Relaxed structures: Cu2MnZrSe4

In Cu2MnZrSe4, every Cu atom was replaced by Ag or Au. Each began in the structure of Cu2MnZrSe4, and the atoms and the lattice relaxed within its symmetry.

Cu2MnZrSe4 (started in Fmm2), spin-polarized, relaxed in optPBE-vdW (VASP):
{"group": "Amm2", "cell": {"a": 8.239, "b": 8.233, "c": 11.491}, "sites": [["Cu", "8f", 0.25, 0.25, 0.75], ["Mn", "2a", 0, 0, 0], ["Mn", "2b", 0.5, 0, 0.4999], ["Se", "4c", 0.2462, 0, 0.8686], ["Se", "4c", 0.2538, 0, 0.3685], ["Se", "4d", 0, 0.2463, 0.1315], ["Se", "4e", 0.5, 0.2462, 0.6315], ["Zr", "2a", 0, 0, 0.4999], ["Zr", "2b", 0.5, 0, 0]]}

Cu2MnZrSe4 (Fmm2), spin-polarized, relaxed in r2SCAN (our DFT code):
{"group": "Fmm2", "cell": {"a": 8.168, "b": 8.172, "c": 11.329}, "sites": [["Cu", "8b", 0.25, 0.25, 0.25], ["Mn", "4a", 0, 0, 0], ["Se", "8c", 0, 0.2478, 0.8663], ["Se", "8d", 0.2479, 0, 0.1337], ["Zr", "4a", 0, 0, 0.4999]]}

Cu2MnZrSe4 (Fmm2), spin-polarized, relaxed in HISS (our DFT code):
{"group": "Fmm2", "cell": {"a": 8.258, "b": 8.26, "c": 11.366}, "sites": [["Cu", "8b", 0.25, 0.25, 0.2499], ["Mn", "4a", 0, 0, 0], ["Se", "8c", 0, 0.248, 0.368], ["Se", "8d", 0.248, 0, 0.6321], ["Zr", "4a", 0, 0, 0.5]]}

Ag2MnZrSe4 (Fmm2), spin-polarized, relaxed in optPBE-vdW (VASP):
{"group": "Fmm2", "cell": {"a": 8.475, "b": 8.481, "c": 12.327}, "sites": [["Ag", "8b", 0.25, 0.25, 0.25], ["Mn", "4a", 0, 0, 0.9999], ["Se", "8c", 0, 0.2478, 0.8839], ["Se", "8d", 0.2478, 0, 0.1161], ["Zr", "4a", 0, 0, 0.5]]}

Ag2MnZrSe4 (Fmm2), spin-polarized, relaxed in r2SCAN (our DFT code):
{"group": "Fmm2", "cell": {"a": 8.438, "b": 8.442, "c": 12.142}, "sites": [["Ag", "8b", 0.25, 0.25, 0.25], ["Mn", "4a", 0, 0, 0], ["Se", "8c", 0, 0.2495, 0.8824], ["Se", "8d", 0.2495, 0, 0.1177], ["Zr", "4a", 0, 0, 0.5]]}

Ag2MnZrSe4 (Fmm2), spin-polarized, relaxed in HISS (our DFT code):
{"group": "Fmm2", "cell": {"a": 8.487, "b": 8.491, "c": 12.193}, "sites": [["Ag", "8b", 0.25, 0.25, 0.25], ["Mn", "4a", 0, 0, 0], ["Se", "8c", 0, 0.2469, 0.3827], ["Se", "8d", 0.2468, 0, 0.6173], ["Zr", "4a", 0, 0, 0.4999]]}

Ag2MnZrSe4 (Fmm2), spin-polarized, relaxed in HSE06 (our DFT code):
{"group": "Fmm2", "cell": {"a": 8.489, "b": 8.493, "c": 12.215}, "sites": [["Ag", "8b", 0.25, 0.25, 0.25], ["Mn", "4a", 0, 0, 0], ["Se", "8c", 0, 0.2477, 0.3828], ["Se", "8d", 0.2477, 0, 0.6172], ["Zr", "4a", 0, 0, 0.4999]]}

Au2MnZrSe4 (Fmm2), spin-polarized, unstable to distortion according to a learned potential, relaxed in optPBE-vdW (VASP):
{"group": "Fmm2", "cell": {"a": 8.557, "b": 8.577, "c": 11.838}, "sites": [["Au", "8b", 0.25, 0.25, 0.2498], ["Mn", "4a", 0, 0, 0.9997], ["Se", "8c", 0, 0.2467, 0.882], ["Se", "8d", 0.2463, 0, 0.1184], ["Zr", "4a", 0, 0, 0.5]]}

Au2MnZrSe4 (Fmm2), spin-polarized, unstable to distortion according to a learned potential, relaxed in r2SCAN (our DFT code):
{"group": "Fmm2", "cell": {"a": 8.525, "b": 8.534, "c": 11.605}, "sites": [["Au", "8b", 0.25, 0.25, 0.2499], ["Mn", "4a", 0, 0, 0.9999], ["Se", "8c", 0, 0.2484, 0.8795], ["Se", "8d", 0.2483, 0, 0.1206], ["Zr", "4a", 0, 0, 0.5]]}

Au2MnZrSe4 (Fmm2), spin-polarized, unstable to distortion according to a learned potential, relaxed in HISS (our DFT code):
{"group": "Fmm2", "cell": {"a": 8.563, "b": 8.569, "c": 11.611}, "sites": [["Au", "8b", 0.25, 0.25, 0.25], ["Mn", "4a", 0, 0, 0], ["Se", "8c", 0, 0.248, 0.379], ["Se", "8d", 0.2478, 0, 0.6211], ["Zr", "4a", 0, 0, 0.4999]]}

Au2MnZrSe4 (Fmm2), spin-polarized, unstable to distortion according to a learned potential, relaxed in HSE06 (our DFT code):
{"group": "Fmm2", "cell": {"a": 8.563, "b": 8.57, "c": 11.657}, "sites": [["Au", "8b", 0.25, 0.25, 0.2499], ["Mn", "4a", 0, 0, 0.9999], ["Se", "8c", 0, 0.2488, 0.3793], ["Se", "8d", 0.2487, 0, 0.6208], ["Zr", "4a", 0, 0, 0.4999]]}
